Monoclinic Zr4SnSe10 from first principles

The starting structure is that of ZrSe2 (P-3m1), with 1/5 of the Zr replaced by Sn in one ordered arrangement.

Method
The geometry is from HSE06+D3 (VASP, 450 eV cutoff) under symmetry constraints. Single-point runs followed with r2SCAN+rVV10 (our DFT code). Values from r2SCAN+D3(BJ) (our DFT code) and rVV10 (our DFT code) follow a separate relaxation.

Computing times, on virtual CPUs of a shared AMD EPYC server
Method | k-points | One run
HSE06+D3 (VASP) | 3×2×3 | not given
rVV10 (our DFT code) | 8×5×8 | 2.4 min on 2 CPUs
r2SCAN+D3(BJ) (our DFT code) | 8×5×8 | 1.9 min on 4 CPUs
r2SCAN+rVV10 (our DFT code) | 8×5×8 | 85 s on 4 CPUs
HSE12s (our DFT code) | 4×3×4 | 80 s on 6 CPUs
One run is the wall time to compute the 15-atom cell from scratch, at fixed geometry with those k-points, plus any analysis of its bands, orbitals and charges, which differs between methods. Semilocal runs correct the energies, forces and stresses of HSE06+D3 (VASP) and HSE12s (our DFT code) for a coarse k-mesh, and a single run's time leaves them out.

HSE06+D3 (VASP): In tests on layered crystals, this functional mostly had a layer's own lattice within 1%, but put the layers 2 to 3% too far apart. The HSE06+D3 k-mesh is coarse, which can put its gap about 0.1 eV off. The density of states is a broadened average over interpolated bands, and can be 20% or more from the value at the Fermi level itself.

Properties
Method | Band gap (eV) | Formation energy (eV/atom) | Volume per atom (Å³) | Density of states within 0.4 eV of E_F (states/eV per atom)
HSE06+D3 | 0.91 | n/a | 26.23 | n/a
r2SCAN+D3(BJ) | 0.40 | −1.329 | 25.83 | n/a
r2SCAN+rVV10 | 0.54 | n/a | n/a | n/a
rVV10 | 0.00 | −1.093 | 26.40 | 0.17

In HSE06+D3 the valence edge is mainly Se p.

Structure
The crystal is monoclinic (C2/m). Its primitive cell in fractional coordinates:
a, b, c = 3.781, 6.328, 16.558 Å; α, β, γ = 90.79°, 96.56°, 90°
Se 0.3314 0.2604 0.6627
Se 0.867 0.7726 0.734
Se 0.9338 0.2666 0.8676
Se 0.4642 0.7647 0.9284
Se 0.5358 0.2353 0.0716
Se 0.0662 0.7334 0.1324
Se 0.133 0.2274 0.266
Se 0.6686 0.7396 0.3373
Se 0.733 0.2452 0.4659
Se 0.267 0.7548 0.5341
Zr 0.7998 0.0034 0.5996
Zr 0.3983 0.0318 0.7966
Zr 0.6017 0.9682 0.2034
Zr 0.2002 0.9966 0.4004
Sn 0 0 0